Relaxed structures: CdO

In CdO, one O atom in 16 was replaced by N or Cl. All runs used one cell of 32 atoms, in which the atoms and the lattice relaxed.

CdO (I4/mcm), relaxed in r2SCAN:
{"group": "I4/mcm", "cell": {"a": 7.648, "c": 4.697}, "sites": [["Cd", "8h", 0.1504, 0.3496, 0.5], ["O", "8h", 0.1469, 0.3531, 0]]}

CdO (I4/mcm), relaxed in PBEsol:
{"group": "I4/mcm", "cell": {"a": 7.61, "c": 4.695}, "sites": [["Cd", "8h", 0.1506, 0.3494, 0.5], ["O", "8h", 0.1467, 0.3533, 0]]}

CdO (I4/mcm), relaxed in r2SCAN+D3(BJ):
{"group": "I4/mcm", "cell": {"a": 7.618, "c": 4.688}, "sites": [["Cd", "8h", 0.1506, 0.3494, 0.5], ["O", "8h", 0.1468, 0.3532, 0]]}

N substituting for O in CdO (I4/mcm), 1 in 16, relaxed in r2SCAN:
32
Lattice="-0.0136 -7.6607 4.6805 -7.6607 -0.0136 4.6805 -7.6607 -0.0136 -4.6805" pbc="T T T"
O -8.771 -2.732 -2.34
Cd -6.5 -2.677 -2.34
Cd -10.321 -1.155 -2.34
N -4.97 -1.147 -2.34
O -8.789 -4.966 0.009
Cd -6.514 -4.991 -0.001
Cd -8.814 -2.69 -0.001
O -6.544 -2.72 0.049
Cd -12.646 -1.176 0.011
Cd -4.986 -1.162 -0.011
O -10.359 -1.141 -0.045
O -2.698 -1.128 0.045
Cd -5.055 -6.585 2.34
Cd -12.639 -6.511 2.34
O -10.361 -6.537 2.34
O -2.717 -6.54 2.34
O -14.217 -4.961 2.34
Cd -8.815 -4.991 2.34
O -6.527 -4.966 2.34
Cd -1.169 -4.992 2.34
O -8.79 -2.703 2.34
Cd -6.509 -2.685 2.34
Cd -10.409 -1.232 2.34
O -4.953 -1.129 2.34
O -12.625 -6.549 4.635
O -6.544 -2.72 4.631
Cd -10.348 -6.525 4.696
O -4.965 -6.535 4.726
Cd -2.688 -6.511 4.665
O -8.789 -4.966 4.671
Cd -6.514 -4.991 4.681
Cd -8.814 -2.69 4.681

N substituting for O in CdO (I4/mcm), 1 in 16, relaxed in PBEsol:
32
Lattice="-0.0111 -7.6247 4.6724 -7.6247 -0.0111 4.6724 -7.6247 -0.0111 -4.6724" pbc="T T T"
O -8.724 -2.718 -2.336
Cd -6.463 -2.656 -2.336
Cd -10.271 -1.147 -2.336
N -4.942 -1.136 -2.336
Cd -6.48 -4.965 -0.001
O -8.746 -4.939 0.011
Cd -8.772 -2.674 -0.001
Cd -12.586 -1.166 0.014
Cd -4.962 -1.155 -0.014
O -10.309 -1.133 -0.05
O -2.685 -1.122 0.05
O -6.513 -2.707 0.052
Cd -5.04 -6.56 2.336
Cd -12.579 -6.475 2.336
O -10.311 -6.504 2.336
O -2.705 -6.511 2.336
Cd -8.771 -4.965 2.336
Cd -1.163 -4.97 2.336
O -14.149 -4.928 2.336
O -6.493 -4.941 2.336
O -8.747 -2.686 2.336
Cd -6.475 -2.668 2.336
Cd -10.367 -1.233 2.336
O -4.927 -1.121 2.336
O -12.565 -6.514 4.623
O -6.513 -2.707 4.62
Cd -10.298 -6.491 4.69
O -4.94 -6.503 4.722
Cd -2.673 -6.48 4.655
Cd -6.48 -4.965 4.673
O -8.746 -4.939 4.662
Cd -8.772 -2.674 4.673

N substituting for O in CdO (I4/mcm), 1 in 16, relaxed in r2SCAN+D3(BJ):
32
Lattice="-0.0142 -7.6301 4.6697 -7.6301 -0.0142 4.6697 -7.6301 -0.0142 -4.6697" pbc="T T T"
O -8.738 -2.724 -2.335
Cd -6.475 -2.667 -2.335
Cd -10.279 -1.152 -2.335
N -4.952 -1.144 -2.335
Cd -6.486 -4.973 -0.001
O -8.754 -4.946 0.01
Cd -8.78 -2.678 -0.001
O -6.518 -2.71 0.048
Cd -12.597 -1.173 0.012
Cd -4.967 -1.159 -0.012
O -10.318 -1.136 -0.045
O -2.688 -1.122 0.045
Cd -5.041 -6.561 2.335
Cd -12.59 -6.485 2.335
O -10.319 -6.511 2.335
O -2.709 -6.517 2.335
Cd -8.78 -4.972 2.335
Cd -1.168 -4.975 2.335
O -14.162 -4.945 2.335
O -6.499 -4.944 2.335
O -8.752 -2.691 2.335
Cd -6.48 -2.672 2.335
Cd -10.369 -1.233 2.335
O -4.933 -1.125 2.335
O -12.575 -6.524 4.624
O -6.518 -2.71 4.622
Cd -10.306 -6.498 4.685
O -4.944 -6.51 4.715
Cd -2.676 -6.484 4.654
Cd -6.486 -4.973 4.671
O -8.754 -4.946 4.66
Cd -8.78 -2.678 4.671

Cl substituting for O in CdO (I4/mcm), 1 in 16, relaxed in r2SCAN:
32
Lattice="-0.0512 -7.7183 4.7769 -7.7183 -0.0512 4.7769 -7.7183 -0.0512 -4.7769" pbc="T T T"
Cd -6.777 -2.943 -2.388
Cd -10.387 -1.199 -2.388
Cl -5.011 -1.177 -2.388
Cd -12.749 -1.248 -0.181
O -8.903 -5.07 0.022
Cd -6.631 -5.099 0
Cd -8.933 -2.798 0
O -6.612 -2.779 -0.048
O -10.447 -1.188 0.013
O -2.729 -1.137 -0.013
Cd -5.031 -1.197 0.181
O -10.493 -6.659 2.388
Cd -12.751 -6.605 2.388
O -2.754 -6.588 2.388
Cd -4.89 -6.201 2.388
Cd -8.925 -5.092 2.388
Cd -1.23 -5.064 2.388
O -6.642 -4.994 2.388
O -8.827 -2.809 2.388
Cd -6.591 -2.757 2.388
O -1.271 -2.81 2.388
O -5.009 -1.176 2.388
Cd -10.034 -1.057 2.388
Cd -10.462 -6.629 4.732
O -12.74 -6.665 4.79
O -5.021 -6.614 4.764
Cd -2.744 -6.577 4.821
O -8.903 -5.07 4.755
Cd -6.631 -5.099 4.777
Cd -8.933 -2.798 4.777
O -6.612 -2.779 4.825
O -6.695 -5.155 7.165

Cl substituting for O in CdO (I4/mcm), 1 in 16, relaxed in PBEsol:
32
Lattice="-0.0511 -7.6815 4.7704 -7.6815 -0.0511 4.7704 -7.6815 -0.0511 -4.7704" pbc="T T T"
Cd -6.743 -2.928 -2.385
Cd -10.34 -1.193 -2.385
Cl -4.989 -1.173 -2.385
Cd -12.689 -1.243 -0.177
O -6.579 -2.764 -0.054
Cd -6.596 -5.071 -0.001
O -8.859 -5.044 0.026
Cd -8.886 -2.781 -0.001
O -10.401 -1.183 0.015
O -2.719 -1.132 -0.015
Cd -5.007 -1.192 0.177
Cd -12.69 -6.576 2.385
O -10.442 -6.627 2.385
O -2.742 -6.557 2.385
Cd -4.873 -6.184 2.385
Cd -8.881 -5.066 2.385
O -6.608 -4.965 2.385
Cd -1.224 -5.039 2.385
O -8.78 -2.792 2.385
O -1.268 -2.797 2.385
Cd -6.556 -2.741 2.385
O -4.986 -1.171 2.385
Cd -9.999 -1.058 2.385
Cd -10.412 -6.597 4.726
O -8.859 -5.044 4.745
O -12.68 -6.637 4.786
O -4.998 -6.586 4.755
Cd -2.73 -6.546 4.815
Cd -6.596 -5.071 4.771
Cd -8.886 -2.781 4.771
O -6.579 -2.764 4.824
O -6.663 -5.134 7.156

Cl substituting for O in CdO (I4/mcm), 1 in 16, relaxed in r2SCAN+D3(BJ):
32
Lattice="-0.0502 -7.6875 4.7651 -7.6875 -0.0502 4.7651 -7.6875 -0.0502 -4.7651" pbc="T T T"
Cd -6.745 -2.926 -2.383
Cd -10.345 -1.194 -2.383
Cl -4.987 -1.168 -2.383
Cd -12.7 -1.244 -0.179
Cd -6.604 -5.081 0
O -8.867 -5.049 0.02
Cd -8.899 -2.785 0
O -6.586 -2.767 -0.048
O -10.407 -1.182 0.014
O -2.72 -1.132 -0.014
Cd -5.013 -1.194 0.179
Cd -12.7 -6.577 2.383
O -10.451 -6.632 2.383
O -2.742 -6.561 2.383
Cd -4.868 -6.169 2.383
Cd -8.892 -5.073 2.383
O -6.62 -4.974 2.383
Cd -1.224 -5.043 2.383
O -8.793 -2.801 2.383
O -1.265 -2.798 2.383
Cd -6.562 -2.744 2.383
O -4.989 -1.17 2.383
Cd -9.987 -1.05 2.383
Cd -10.419 -6.6 4.722
O -8.867 -5.049 4.745
O -12.688 -6.639 4.779
O -5.001 -6.589 4.751
Cd -2.732 -6.55 4.808
Cd -6.604 -5.081 4.765
Cd -8.899 -2.785 4.765
O -6.586 -2.767 4.813
O -6.667 -5.133 7.148
